Crystal record: Re2VSe5Te (Cm)

This crystal was derived from Mo2VSe5Te (Cm; itself made from MoSe2 by substitution) by replacing Mo by Re.

We optimised the atoms and lattice with plane-wave r2SCAN+D3(BJ) in VASP, keeping the symmetry. For comparison we relaxed it with rev-vdW-DF2 (VASP).

Computing times, on virtual CPUs of a shared Intel Xeon server
Method | k-points | One run
r2SCAN+D3(BJ) (VASP) | 10×5×10 | not given
r2SCAN+D3(BJ) (GPAW) | 10×5×10 | 18 min on 8 CPUs
rev-vdW-DF2 (VASP) | 10×5×10 | not given
OFR2 (VASP) | 10×5×10 | not given
PBEsol+DMFT (w2dynamics) | 10×6×10 | not given
One run is the wall time to compute the 9-atom cell from scratch, at fixed geometry with those k-points, plus any analysis of its bands, orbitals and charges, which differs between methods. DMFT's k-points and times are for primitive cells, which can have fewer atoms, and one run covers its bands and all the iterations of its loop.

The density of states is a broadened average over interpolated bands, and can be 20% or more from the value at the Fermi level itself.

Monoclinic, Cm (No. 8), with a = 16.241 Å, b = 3.342 Å, c = 7.611 Å, β = 112.9°
V 2a (0.9006, 0, 0.799)
Se 2a (0.8322, 0, 0.436), 2a (0.0511, 0, 0.346), 2a (0.1652, 0, 0.074), 2a (0.3921, 0, 0.029), 2a (0.5001, 0, 0.749)
Re 2a (0.5557, 0, 0.104), 2a (0.2135, 0, 0.423)
Te 2a (0.7221, 0, 0.707)

Property | r2SCAN+D3(BJ) | rev-vdW-DF2
Formation energy (eV/atom) | −0.415 | −0.350
Volume per atom (Å³) | 21.14 | 21.13
Density of states within 0.4 eV of E_F (states/eV per atom) | 0.37 | 0.43

It has no band gap in r2SCAN+D3(BJ), and the states at the Fermi level are mainly Re d and V d. Dynamical mean-field theory (PBEsol+DMFT in w2dynamics; U = 4.9 eV and J = 0.64 eV on V d; a static U of 3 eV on Se p and 2 eV on Te p) describes the paramagnet at 600 K. Such results depend on U and J, and some true Mott insulators stay metals. The paramagnet is a Fermi liquid. It has a mass enhancement of 1.2 and no large unscreened d moment.